Relaxed structures from a DFT study of interstitial F in GeSe (Pnma)

They can include metastable forms and reference structures, such as a clean host or a free molecule. Learned potentials proposed many of the starting structures, and made any amorphous part.

A periodic cell (FGe24Se24, charge -1), relaxed in HSE06:
49
Lattice="0 -3.7969 -9.0978 0 -11.3908 0 -10.9665 0 -4.5489" pbc="T T T"
Ge -9.792 -6.635 -13.009
Se -9.342 -12.319 -11.47
Se -9.276 -8.582 -11.451
Se -9.4 -4.695 -11.399
Ge -6.868 -12.303 -10.865
Ge -6.904 -4.701 -10.86
Ge -6.824 -8.493 -10.841
Ge -1.686 -4.846 -9.47
Se -4.222 -4.536 -9.41
Se -7.171 -10.421 -9.175
Se -7.198 -6.609 -9.178
Se -7.224 -2.797 -9.185
Se -3.768 -12.301 -9.055
Se -3.65 -8.696 -9.065
Ge -9.632 -10.425 -8.582
Ge -9.635 -6.637 -8.613
Ge -9.691 -2.82 -8.583
Ge -3.012 -6.571 -7.965
Ge -4.338 -2.882 -7.544
Ge -4.044 -10.469 -7.287
Se -9.339 -12.323 -6.898
Se -9.276 -8.521 -6.922
F -4.47 -6.51 -6.916
Se -9.337 -4.731 -6.922
Se -1.862 -3.02 -6.808
Se -1.634 -10.53 -6.577
Ge -6.892 -12.309 -6.256
Ge -6.797 -8.545 -6.285
Ge -6.861 -4.651 -6.278
Se -1.306 -6.901 -6.243
Ge -1.498 -12.541 -5.058
Ge -1.39 -4.737 -4.933
Se -7.251 -10.417 -4.589
Ge -1.41 -8.823 -4.616
Se -3.93 -8.586 -4.57
Se -7.142 -6.61 -4.641
Se -7.323 -2.802 -4.588
Se -3.854 -4.793 -4.459
Se -3.941 -12.405 -4.446
Ge -9.607 -6.64 -4.07
Ge -9.714 -10.428 -4.031
Ge -4.187 -6.748 -2.854
Ge -4.202 -2.942 -2.793
Ge -4.148 -10.465 -2.743
Se -1.675 -6.749 -2.365
Se -1.64 -10.504 -2.284
Se -1.736 -2.86 -2.192
Ge -1.218 -4.872 -0.725
Ge -1.326 -8.624 -0.625

A periodic cell (FGe24Se24, charge +1), relaxed in DD-RSH-CAM:
49
Lattice="0 -3.7969 -9.0978 0 -11.3908 0 -10.9665 0 -4.5489" pbc="T T T"
Se -9.491 -12.282 -11.658
Se -9.289 -8.5 -11.551
Se -9.312 -4.713 -11.571
F -6.161 -12.348 -11.485
Ge -6.824 -8.455 -10.951
Ge -6.856 -4.671 -10.927
Ge -7.505 -12.308 -10.415
Ge -1.269 -12.342 -9.621
Ge -1.307 -8.593 -9.613
Ge -1.272 -4.766 -9.615
Se -7.327 -10.335 -9.151
Se -7.171 -6.578 -9.243
Se -3.731 -12.39 -9.088
Se -3.796 -8.598 -9.092
Se -3.753 -4.804 -9.107
Se -7.31 -2.865 -9.09
Ge -9.649 -6.637 -8.594
Ge -9.897 -10.374 -8.383
Ge -9.95 -2.875 -8.37
Ge -4.111 -10.514 -7.417
Ge -4.107 -6.697 -7.426
Ge -4.082 -2.911 -7.427
Se -9.22 -8.459 -6.852
Se -9.326 -12.323 -6.814
Se -1.649 -10.461 -6.793
Se -1.627 -6.696 -6.819
Se -9.318 -4.78 -6.847
Se -1.617 -2.888 -6.843
Ge -6.769 -12.296 -6.324
Ge -6.708 -8.488 -6.281
Ge -6.772 -4.675 -6.321
Ge -1.295 -12.378 -5.163
Ge -1.259 -4.785 -5.174
Ge -1.321 -8.565 -5.112
Se -7.125 -10.43 -4.66
Se -3.738 -12.4 -4.561
Se -7.038 -6.573 -4.634
Se -3.705 -4.791 -4.579
Se -7.084 -2.793 -4.618
Se -3.76 -8.592 -4.498
Ge -9.611 -10.518 -4.244
Ge -9.55 -6.486 -4.237
Ge -9.592 -2.817 -4.152
Ge -4.059 -2.925 -2.911
Ge -4.054 -10.524 -2.839
Ge -4.053 -6.654 -2.835
Se -1.556 -10.465 -2.216
Se -1.577 -6.666 -2.23
Se -1.59 -2.884 -2.205

A periodic cell (FGe24Se24, charge -1), relaxed in DD-RSH-CAM:
49
Lattice="0 -3.7969 -9.0978 0 -11.3908 0 -10.9665 0 -4.5489" pbc="T T T"
Ge -9.728 -14.224 -13.129
Ge -9.805 -6.634 -13.005
Se -9.346 -12.319 -11.465
Se -9.276 -8.584 -11.451
Se -9.399 -4.694 -11.393
Ge -6.859 -12.304 -10.865
Ge -6.893 -4.7 -10.856
Ge -6.816 -8.492 -10.841
Ge -1.67 -4.85 -9.466
Se -4.223 -4.549 -9.409
Se -7.172 -10.421 -9.173
Se -7.2 -6.608 -9.173
Se -7.218 -2.797 -9.18
Se -3.766 -12.301 -9.055
Se -3.65 -8.694 -9.071
Ge -9.643 -10.424 -8.58
Ge -9.646 -6.635 -8.614
Ge -9.699 -2.821 -8.583
Ge -3.022 -6.568 -7.966
Ge -4.354 -2.88 -7.545
Ge -4.053 -10.464 -7.282
Se -9.338 -12.322 -6.895
Se -9.275 -8.518 -6.918
F -4.452 -6.51 -6.932
Se -9.337 -4.731 -6.917
Se -1.867 -3.023 -6.813
Se -1.633 -10.526 -6.574
Ge -6.881 -12.305 -6.258
Ge -6.784 -8.545 -6.285
Ge -6.849 -4.651 -6.275
Se -1.308 -6.908 -6.249
Ge -1.489 -12.541 -5.059
Ge -1.382 -4.741 -4.933
Se -7.255 -10.415 -4.588
Ge -1.404 -8.825 -4.605
Se -3.937 -8.589 -4.573
Se -7.137 -6.611 -4.636
Se -7.323 -2.8 -4.587
Se -3.945 -12.403 -4.454
Se -3.855 -4.793 -4.462
Ge -9.616 -6.642 -4.071
Ge -4.202 -6.75 -2.855
Ge -4.214 -2.94 -2.796
Ge -4.156 -10.467 -2.744
Se -1.678 -6.749 -2.372
Se -1.635 -10.509 -2.289
Se -1.735 -2.857 -2.198
Ge -1.202 -4.866 -0.731
Ge -1.314 -8.626 -0.626
